Crystal record: Mn2NiMoO6 (R3)

Mn2NiMoO6 was derived from Mn2FeMoO6 (R3) by replacing Fe by Ni.

VASP relaxed the cell in r2SCAN, with PBE PAW potentials (O, Mn_pv, Ni, Mo_sv), a 520 eV cutoff, Gaussian smearing of 0.1 eV. A copy was also relaxed with the machine-learned potential MACE-MPA-0.

Computing times, on virtual CPUs of a shared Intel Xeon server
Method | k-points | One run
r2SCAN (VASP) | 7×7×7 | not given
r2SCAN (GPAW) | 7×7×7 | 13 min on 8 CPUs
r2SCAN-L (VASP) | 7×7×7 | not given
MACE-MPA-0 | n/a | under 1 s on 1 CPU
One run is the wall time to compute the 10-atom cell from scratch, at fixed geometry with those k-points, plus any analysis of its bands, orbitals and charges, which differs between methods.

r2SCAN tends to overstate a metal's moments. r2SCAN often misses the gap of magnetic compounds like this one. Bulk Mn2NiMoO6 was computed with parallel spins. At its relaxed geometry under PBEsol, the lower of two antiparallel starts ends about 25 meV per magnetic atom higher, and no other order was tried.

The crystal is trigonal, R3 (No. 146, hexagonal axes), with a = 5.046 Å, c = 14.048 Å. Its sites are O 9b (0.3257, 0.3624, 0.2774), 9b (0.0188, 0.3283, 0.1190); Mn 3a (0, 0, 0.0133), 3a (0, 0, 0.5210); Ni 3a (0, 0, 0.7176); Mo 3a (0, 0, 0.2102).

At 0 K, MACE-MPA-0 finds it unstable, with imaginary vibration at the zone centre (down to 132i cm⁻¹).

Property | Method and value
Volume per atom (Å³) | MACE-MPA-0 gives 11.38

The hybrid HSE06 in the program VASP has no result, as it failed a test of convergence. PBEsol+DMFT in the program w2dynamics has no result, as it moved more charge than its fixed density allows.